Relaxed structures: ScGe2SbS5

Biaxial strain was applied to a sheet of ScGe2SbS5 in its plane. Positive strain is tensile. Only the atoms relaxed in the strained cells.

A sheet of ScGe2SbS5, -2% biaxial strain in its plane, relaxed in PBE (GPAW):
9
Lattice="3.7563 0 0 -1.8782 3.2531 0 0 0 25.5439" pbc="T T F"
S 0 2.169 6.42
Sb 0 0 7.915
S 1.878 1.084 9.83
Ge 0 2.169 11.385
S 0 0 13.008
Ge 1.878 1.084 14.581
S 0 2.169 16.207
Sc 0 0 17.92
S 1.878 1.084 19.12

A sheet of ScGe2SbS5, -1% biaxial strain in its plane, relaxed in PBE (GPAW):
9
Lattice="3.7946 0 0 -1.8973 3.2862 0 0 0 25.5439" pbc="T T F"
S 0 2.191 6.477
Sb 0 0 7.953
S 1.897 1.095 9.851
Ge 0 2.191 11.395
S 0 0 13.007
Ge 1.897 1.095 14.568
S 0 2.191 16.183
Sc 0 0 17.888
S 1.897 1.095 19.064

A sheet of ScGe2SbS5, +2% biaxial strain in its plane, relaxed in PBE (GPAW):
9
Lattice="3.9096 0 0 -1.9548 3.3858 0 0 0 25.5439" pbc="T T F"
S 0 2.257 6.644
Sb 0 0 8.063
S 1.955 1.129 9.916
Ge 0 2.257 11.428
S 0 0 13.006
Ge 1.955 1.129 14.529
S 0 2.257 16.114
Sc 0 0 17.791
S 1.955 1.129 18.896
